Na2B2ZrO6 (R-3m)

Na2B2ZrO6 was modelled from K2B2ZrO6 (R-3m) by replacing K by Na.

HSE06: hybrid DFT (VASP), gave the structure
r2SCAN: meta-GGA DFT (VASP), relaxed for itself
MACE-MPA-0: machine-learned potential, relaxed for itself

Computing times, on virtual CPUs of a shared Intel Xeon server
Method | k-points | One run
HSE06 (VASP) | 3×3×3 | 9.1 min on 4 CPUs
r2SCAN (VASP) | 6×6×6 | 2.7 min on 1 CPU
TASK (VASP) | 6×6×6 | 2.6 min on 1 CPU
mBJ (VASP) | 6×6×6 | 3.9 min on 1 CPU
B3PW91 (VASP) | 3×3×3 | 2.6 min on 16 CPUs
HSE06+BSE (VASP) | 5×5×5 | 12 min on 16 CPUs
MACE-MPA-0 | n/a | under 1 s on 1 CPU
One run is the wall time to compute the 11-atom cell from scratch, at fixed geometry with those k-points, plus any analysis of its bands, orbitals and charges, which differs between methods. Semilocal runs correct the energies, forces and stresses of HSE06 (VASP) and B3PW91 (VASP) for a coarse k-mesh, and a single run's time leaves them out. The time of a method with +BSE in its name includes its semilocal bands and screening, but not the run whose gap it borrows.

A machine-learned potential finds that this structure, once disturbed, distorts and gains at least 22 meV per atom. The HSE06 k-mesh is coarse, which can put its gap about 0.05 eV off.

data_Na2B2ZrO6
_symmetry_space_group_name_H-M 'R-3m'
_symmetry_Int_Tables_number 166
_cell_length_a 5.191
_cell_length_b 5.191
_cell_length_c 16.514
_cell_angle_alpha 90
_cell_angle_beta 90
_cell_angle_gamma 120
loop_
_atom_site_label
_atom_site_fract_x
_atom_site_fract_y
_atom_site_fract_z
B1 0 0 0.4107
O1 0.181 0.3621 0.0777
Na1 0 0 0.2044
Zr1 0 0 0

Band gap (eV): HSE06 gives 5.15, r2SCAN gives 4.03
Formation energy (eV/atom): HSE06 gives −2.710, r2SCAN gives −2.816, MACE-MPA-0 gives −2.694
Volume per atom (Å³): HSE06 gives 11.68, r2SCAN gives 11.57, MACE-MPA-0 gives 12.16
Harmonic-mean electron mass (m_e): r2SCAN gives 0.804
Harmonic-mean hole mass (m_e): r2SCAN gives 1.70

In HSE06 the gap is direct; the valence edge is mainly O p. mBJ in the program VASP disagrees on the harmonic-mean electron mass, giving 1.671 m_e. TASK in the program VASP disagrees on the harmonic-mean electron mass, giving 1.241 m_e. Excitons were added by the Bethe-Salpeter equation (HSE06+BSE, in VASP), on PBEsol bands moved rigidly to the gap of HSE06. In tests, such excitons' binding energies lay up to 35% above those of published calculations. The ions are held still. In a polar crystal their screening weakens the real binding, at times severalfold if it is well under 1 eV. The equation's k-mesh and limited bands can put its refractive index 5% off, or 10% near the absorption edge. HSE06's gap is often 1 to 3 eV too narrow in a wide-gap crystal, and about 1 eV in a thin film, which puts the excitons too low by as much, and an index up to 15% too high. In HSE06+BSE, the lowest direct exciton's binding energy is 0.89 eV and the mean refractive index at 589 nm is 1.86. The binding energy counts from the smallest direct gap, and that exciton is dark or weak.

At 0 K, PBEsol in the program VASP finds it unstable, with imaginary vibration at the zone centre (down to 141i cm⁻¹).